Relaxed structures: HfZr3O8

In HfZr3O8, every O atom was replaced by S or Se. Each began in the structure of HfZr3O8, and the atoms and the lattice relaxed within its symmetry.

HfZr3S8 (I-42m), unstable to distortion according to a learned potential, relaxed in PBE:
{"group": "I-42m", "cell": {"a": 6.246, "c": 12.878}, "sites": [["Hf", "2b", 0, 0, 0.5], ["S", "8i", 0.2147, 0.2147, 0.8462], ["S", "8i", 0.2367, 0.2367, 0.5997], ["Zr", "2a", 0, 0, 0], ["Zr", "4d", 0, 0.5, 0.25]]}

HfZr3Se8 (I-42m), unstable to distortion according to a learned potential, relaxed in PBE:
{"group": "I-42m", "cell": {"a": 6.576, "c": 13.536}, "sites": [["Hf", "2b", 0, 0, 0.5], ["Se", "8i", 0.2141, 0.2141, 0.8467], ["Se", "8i", 0.2366, 0.2366, 0.6007], ["Zr", "2a", 0, 0, 0], ["Zr", "4d", 0, 0.5, 0.25]]}
